Relaxed structures: Ga4BAs5

One point defect at a time was put into Ga4BAs5: B vacancy; Ga vacancy (site 1 of 4). The perfect cell has 40 atoms. Its lattice was held, and the atoms relaxed.

Ga4BAs5 (R3m), relaxed in r2SCAN:
{"group": "R3m", "cell": {"a": 3.894, "c": 47.874}, "sites": [["As", "3a", 0, 0, 0.1478], ["As", "3a", 0, 0, 0.3552], ["As", "3a", 0, 0, 0.5503], ["As", "3a", 0, 0, 0.7452], ["As", "3a", 0, 0, 0.9528], ["B", "3a", 0, 0, 0.3984], ["Ga", "3a", 0, 0, 0.0037], ["Ga", "3a", 0, 0, 0.1988], ["Ga", "3a", 0, 0, 0.6013], ["Ga", "3a", 0, 0, 0.7964]]}

Ga4BAs5 (R3m), relaxed in PBEsol:
{"group": "R3m", "cell": {"a": 3.883, "c": 47.823}, "sites": [["As", "3a", 0, 0, 0.047], ["As", "3a", 0, 0, 0.2551], ["As", "3a", 0, 0, 0.4497], ["As", "3a", 0, 0, 0.6445], ["As", "3a", 0, 0, 0.8523], ["B", "3a", 0, 0, 0.6014], ["Ga", "3a", 0, 0, 0.2039], ["Ga", "3a", 0, 0, 0.3987], ["Ga", "3a", 0, 0, 0.8013], ["Ga", "3a", 0, 0, 0.9962]]}

A neutral B vacancy in Ga4BAs5 (R3m), 40-atom cell, relaxed in r2SCAN:
{"group": "R3m", "cell": {"a": 7.788, "c": 47.874}, "sites": [["As", "3a", 0, 0, 0.1328], ["As", "3a", 0, 0, 0.3519], ["As", "3a", 0, 0, 0.5482], ["As", "3a", 0, 0, 0.7559], ["As", "3a", 0, 0, 0.9487], ["As", "9b", 0.0011, 0.5006, 0.1456], ["As", "9b", 0.1669, 0.3338, 0.2834], ["As", "9b", 0.1671, 0.3343, 0.6864], ["As", "9b", 0.169, 0.3379, 0.8793], ["As", "9b", 0.1833, 0.3665, 0.0896], ["B", "9b", 0.0211, 0.5105, 0.1028], ["Ga", "3a", 0, 0, 0.3012], ["Ga", "3a", 0, 0, 0.4976], ["Ga", "3a", 0, 0, 0.7049], ["Ga", "3a", 0, 0, 0.8967], ["Ga", "9b", 0.0015, 0.5007, 0.8989], ["Ga", "9b", 0.1678, 0.3356, 0.0383], ["Ga", "9b", 0.1679, 0.3358, 0.6349], ["Ga", "9b", 0.1761, 0.3521, 0.8277]]}

A neutral B vacancy in Ga4BAs5 (R3m), 40-atom cell, relaxed in PBEsol:
{"group": "R3m", "cell": {"a": 7.765, "c": 47.823}, "sites": [["As", "3a", 0, 0, 0.0517], ["As", "3a", 0, 0, 0.2436], ["As", "3a", 0, 0, 0.4517], ["As", "3a", 0, 0, 0.6472], ["As", "3a", 0, 0, 0.8711], ["As", "9b", 0.001, 0.5005, 0.6468], ["As", "9b", 0.006, 0.503, 0.4545], ["As", "9b", 0.0299, 0.5149, 0.2431], ["As", "9b", 0.1668, 0.3336, 0.3831], ["As", "9b", 0.1668, 0.3336, 0.1878], ["B", "9b", 0.1765, 0.3531, 0.2306], ["Ga", "3a", 0, 0, 0.1039], ["Ga", "3a", 0, 0, 0.2948], ["Ga", "3a", 0, 0, 0.5025], ["Ga", "3a", 0, 0, 0.6981], ["Ga", "9b", 0.0007, 0.5003, 0.2945], ["Ga", "9b", 0.0032, 0.5016, 0.6983], ["Ga", "9b", 0.0246, 0.5123, 0.5061], ["Ga", "9b", 0.1677, 0.3353, 0.4342]]}

A neutral Ga vacancy (site 1 of 4) in Ga4BAs5 (R3m), 40-atom cell, relaxed in r2SCAN:
{"group": "R3m", "cell": {"a": 7.788, "c": 47.874}, "sites": [["As", "3a", 0, 0, 0.0416], ["As", "3a", 0, 0, 0.2558], ["As", "3a", 0, 0, 0.4494], ["As", "3a", 0, 0, 0.6452], ["As", "3a", 0, 0, 0.8522], ["As", "9b", 0.0005, 0.5002, 0.8524], ["As", "9b", 0.0008, 0.5004, 0.2552], ["As", "9b", 0.0216, 0.5108, 0.6454], ["As", "9b", 0.1669, 0.3338, 0.7826], ["As", "9b", 0.1683, 0.3365, 0.3806], ["B", "3a", 0, 0, 0.602], ["B", "9b", 0.0009, 0.5005, 0.6028], ["Ga", "3a", 0, 0, 0.2044], ["Ga", "3a", 0, 0, 0.3979], ["Ga", "3a", 0, 0, 0.8009], ["Ga", "9b", 0.0001, 0.5001, 0.2039], ["Ga", "9b", 0.0005, 0.5002, 0.8012], ["Ga", "9b", 0.0042, 0.5021, 0.996], ["Ga", "9b", 0.1744, 0.3489, 0.7312]]}

A neutral Ga vacancy (site 1 of 4) in Ga4BAs5 (R3m), 40-atom cell, relaxed in PBEsol:
{"group": "R3m", "cell": {"a": 7.765, "c": 47.823}, "sites": [["As", "3a", 0, 0, 0.1481], ["As", "3a", 0, 0, 0.3547], ["As", "3a", 0, 0, 0.5506], ["As", "3a", 0, 0, 0.743], ["As", "3a", 0, 0, 0.9601], ["As", "9b", 0.0002, 0.5001, 0.7444], ["As", "9b", 0.0017, 0.5009, 0.551], ["As", "9b", 0.0034, 0.5017, 0.9531], ["As", "9b", 0.1673, 0.3347, 0.4807], ["As", "9b", 0.1841, 0.3681, 0.6874], ["B", "3a", 0, 0, 0.398], ["B", "9b", 0.1683, 0.3366, 0.7303], ["Ga", "3a", 0, 0, 0.1996], ["Ga", "3a", 0, 0, 0.6021], ["Ga", "3a", 0, 0, 0.7946], ["Ga", "9b", 0.0005, 0.5002, 0.7958], ["Ga", "9b", 0.0172, 0.5086, 0.6026], ["Ga", "9b", 0.1671, 0.3341, 0.532], ["Ga", "9b", 0.1709, 0.3418, 0.3378]]}
